Relaxed structures: GaAl3As2Sb2

In GaAl3As2Sb2, one Ga atom in 4 was replaced by Cd or Hg. All runs used one cell of 32 atoms, in which the atoms and the lattice relaxed.

GaAl3As2Sb2 (P3m1), relaxed in r2SCAN:
{"group": "P3m1", "cell": {"a": 4.18, "c": 13.788}, "sites": [["Al", "1b", "1/3", "2/3", 0.5075], ["Al", "1c", "2/3", "1/3", 0.2415], ["Al", "1c", "2/3", "1/3", 0.7414], ["As", "1c", "2/3", "1/3", 0.0622], ["As", "1c", "2/3", "1/3", 0.562], ["Ga", "1b", "1/3", "2/3", 0.006], ["Sb", "1b", "1/3", "2/3", 0.3139], ["Sb", "1b", "1/3", "2/3", 0.8135]]}

Cd substituting for Ga in GaAl3As2Sb2 (P3m1), 1 in 4, relaxed in r2SCAN:
{"group": "P3m1", "cell": {"a": 8.361, "c": 13.907}, "sites": [["Al", "1a", 0, 0, 0.4937], ["Al", "1c", "2/3", "1/3", 0.2567], ["Al", "1c", "2/3", "1/3", 0.7626], ["Al", "3d", 0.1667, 0.3334, 0.2624], ["Al", "3d", 0.1689, 0.3379, 0.7598], ["Al", "3d", 0.5007, 0.0014, 0.4924], ["As", "1c", "2/3", "1/3", 0.4353], ["As", "1c", "2/3", "1/3", 0.94], ["As", "3d", 0.1674, 0.3348, 0.44], ["As", "3d", 0.1721, 0.3442, 0.9347], ["Cd", "1a", 0, 0, 0.9938], ["Ga", "3d", 0.0069, 0.5034, 0.9909], ["Sb", "1a", 0, 0, 0.1927], ["Sb", "1a", 0, 0, 0.6872], ["Sb", "3d", 0.0022, 0.5011, 0.1843], ["Sb", "3d", 0.5014, 0.0029, 0.6841]]}

Cd substituting for Ga in GaAl3As2Sb2 (P3m1), 1 in 4, relaxed in PBEsol:
{"group": "P3m1", "cell": {"a": 8.336, "c": 13.865}, "sites": [["Al", "1a", 0, 0, 0.4936], ["Al", "1c", "2/3", "1/3", 0.2563], ["Al", "1c", "2/3", "1/3", 0.7634], ["Al", "3d", 0.1667, 0.3334, 0.2624], ["Al", "3d", 0.169, 0.3379, 0.7598], ["Al", "3d", 0.5008, 0.0017, 0.4922], ["As", "1c", "2/3", "1/3", 0.4351], ["As", "1c", "2/3", "1/3", 0.9411], ["As", "3d", 0.1674, 0.3348, 0.4403], ["As", "3d", 0.1713, 0.3427, 0.9354], ["Cd", "1a", 0, 0, 0.9936], ["Ga", "3d", 0.0069, 0.5034, 0.9908], ["Sb", "1a", 0, 0, 0.1917], ["Sb", "1a", 0, 0, 0.687], ["Sb", "3d", 0.0025, 0.5013, 0.1839], ["Sb", "3d", 0.5017, 0.0033, 0.684]]}

Hg substituting for Ga in GaAl3As2Sb2 (P3m1), 1 in 4, relaxed in r2SCAN:
{"group": "P3m1", "cell": {"a": 8.362, "c": 13.905}, "sites": [["Al", "1a", 0, 0, 0.4936], ["Al", "1c", "2/3", "1/3", 0.2569], ["Al", "1c", "2/3", "1/3", 0.7622], ["Al", "3d", 0.1671, 0.3341, 0.2622], ["Al", "3d", 0.1688, 0.3376, 0.7593], ["Al", "3d", 0.5007, 0.0014, 0.4924], ["As", "1c", "2/3", "1/3", 0.4353], ["As", "1c", "2/3", "1/3", 0.9397], ["As", "3d", 0.1674, 0.3348, 0.4399], ["As", "3d", 0.1723, 0.3447, 0.9345], ["Ga", "3d", 0.0058, 0.5029, 0.9914], ["Hg", "1a", 0, 0, 0.9952], ["Sb", "1a", 0, 0, 0.1933], ["Sb", "1a", 0, 0, 0.6871], ["Sb", "3d", 0.0019, 0.5009, 0.1845], ["Sb", "3d", 0.5014, 0.0029, 0.6841]]}

Hg substituting for Ga in GaAl3As2Sb2 (P3m1), 1 in 4, relaxed in PBEsol:
{"group": "P3m1", "cell": {"a": 8.338, "c": 13.863}, "sites": [["Al", "1a", 0, 0, 0.4935], ["Al", "1c", "2/3", "1/3", 0.2565], ["Al", "1c", "2/3", "1/3", 0.7629], ["Al", "3d", 0.167, 0.334, 0.2623], ["Al", "3d", 0.1689, 0.3377, 0.7593], ["Al", "3d", 0.5008, 0.0016, 0.4922], ["As", "1c", "2/3", "1/3", 0.4352], ["As", "1c", "2/3", "1/3", 0.9408], ["As", "3d", 0.1674, 0.3348, 0.4402], ["As", "3d", 0.1716, 0.3433, 0.9352], ["Ga", "3d", 0.0059, 0.5029, 0.9912], ["Hg", "1a", 0, 0, 0.9944], ["Sb", "1a", 0, 0, 0.1922], ["Sb", "1a", 0, 0, 0.687], ["Sb", "3d", 0.0022, 0.5011, 0.1841], ["Sb", "3d", 0.5016, 0.0033, 0.684]]}
